Relaxed structures: Ru2RhAl3

In Ru2RhAl3, every Ru atom was replaced by Cu or Pt. Each began in the structure of Ru2RhAl3, and the atoms and the lattice relaxed within its symmetry.

Ru2RhAl3 (P4/mmm), relaxed in r2SCAN (VASP):
{"group": "P4/mmm", "cell": {"a": 2.977, "c": 8.963}, "sites": [["Al", "1d", 0.5, 0.5, 0.5], ["Al", "2h", 0.5, 0.5, 0.1706], ["Rh", "1a", 0, 0, 0], ["Ru", "2g", 0, 0, 0.333]]}

Ru2RhAl3 (P4/mmm), relaxed in BEEF-vdW (VASP):
{"group": "P4/mmm", "cell": {"a": 3.006, "c": 9.043}, "sites": [["Al", "1d", 0.5, 0.5, 0.5], ["Al", "2h", 0.5, 0.5, 0.1708], ["Rh", "1a", 0, 0, 0], ["Ru", "2g", 0, 0, 0.3332]]}

Ru2RhAl3 (P4/mmm), relaxed in AM05 (SIESTA):
{"group": "P4/mmm", "cell": {"a": 2.974, "c": 8.952}, "sites": [["Al", "1d", 0.5, 0.5, 0.5], ["Al", "2h", 0.5, 0.5, 0.1699], ["Rh", "1a", 0, 0, 0], ["Ru", "2g", 0, 0, 0.3331]]}

Cu2RhAl3 (P4/mmm), relaxed in PBEsol (VASP):
{"group": "P4/mmm", "cell": {"a": 3.01, "c": 8.625}, "sites": [["Al", "1d", 0.5, 0.5, 0.5], ["Al", "2h", 0.5, 0.5, 0.1663], ["Cu", "2g", 0, 0, 0.3342], ["Rh", "1a", 0, 0, 0]]}

Cu2RhAl3 (P4/mmm), relaxed in BEEF-vdW (VASP):
{"group": "P4/mmm", "cell": {"a": 3.061, "c": 8.698}, "sites": [["Al", "1d", 0.5, 0.5, 0.5], ["Al", "2h", 0.5, 0.5, 0.1657], ["Cu", "2g", 0, 0, 0.334], ["Rh", "1a", 0, 0, 0]]}

Cu2RhAl3 (P4/mmm), relaxed in AM05 (SIESTA):
{"group": "P4/mmm", "cell": {"a": 2.995, "c": 8.726}, "sites": [["Al", "1d", 0.5, 0.5, 0.5], ["Al", "2h", 0.5, 0.5, 0.1667], ["Cu", "2g", 0, 0, 0.3351], ["Rh", "1a", 0, 0, 0]]}

Pt2RhAl3 (P4/mmm), relaxed in PBEsol (VASP):
{"group": "P4/mmm", "cell": {"a": 2.912, "c": 9.861}, "sites": [["Al", "1d", 0.5, 0.5, 0.5], ["Al", "2h", 0.5, 0.5, 0.1572], ["Pt", "2g", 0, 0, 0.3284], ["Rh", "1a", 0, 0, 0]]}

Pt2RhAl3 (P4/mmm), relaxed in BEEF-vdW (VASP):
{"group": "P4/mmm", "cell": {"a": 3.003, "c": 9.627}, "sites": [["Al", "1d", 0.5, 0.5, 0.5], ["Al", "2h", 0.5, 0.5, 0.1585], ["Pt", "2g", 0, 0, 0.3278], ["Rh", "1a", 0, 0, 0]]}

Pt2RhAl3 (P4/mmm), relaxed in AM05 (SIESTA):
{"group": "P4/mmm", "cell": {"a": 2.915, "c": 9.874}, "sites": [["Al", "1d", 0.5, 0.5, 0.5], ["Al", "2h", 0.5, 0.5, 0.1573], ["Pt", "2g", 0, 0, 0.3284], ["Rh", "1a", 0, 0, 0]]}

Cu2RhAl3 (P4/mmm), held on the lattice of Ru2RhAl3, relaxed in r2SCAN (VASP):
{"group": "P4/mmm", "cell": {"a": 2.977, "c": 8.962}, "sites": [["Al", "1d", 0.5, 0.5, 0.5], ["Al", "2h", 0.5, 0.5, 0.1652], ["Cu", "2g", 0, 0, 0.3344], ["Rh", "1a", 0, 0, 0]]}

Cu2RhAl3 (P4/mmm), held on the lattice of Ru2RhAl3, relaxed in PBEsol (VASP):
{"group": "P4/mmm", "cell": {"a": 2.971, "c": 8.943}, "sites": [["Al", "1d", 0.5, 0.5, 0.5], ["Al", "2h", 0.5, 0.5, 0.1651], ["Cu", "2g", 0, 0, 0.3343], ["Rh", "1a", 0, 0, 0]]}

Cu2RhAl3 (P4/mmm), held on the lattice of Ru2RhAl3, relaxed in BEEF-vdW (VASP):
{"group": "P4/mmm", "cell": {"a": 3.006, "c": 9.043}, "sites": [["Al", "1d", 0.5, 0.5, 0.5], ["Al", "2h", 0.5, 0.5, 0.1645], ["Cu", "2g", 0, 0, 0.3341], ["Rh", "1a", 0, 0, 0]]}

Cu2RhAl3 (P4/mmm), held on the lattice of Ru2RhAl3, relaxed in AM05 (SIESTA):
{"group": "P4/mmm", "cell": {"a": 2.974, "c": 8.952}, "sites": [["Al", "1d", 0.5, 0.5, 0.5], ["Al", "2h", 0.5, 0.5, 0.1657], ["Cu", "2g", 0, 0, 0.3347], ["Rh", "1a", 0, 0, 0]]}
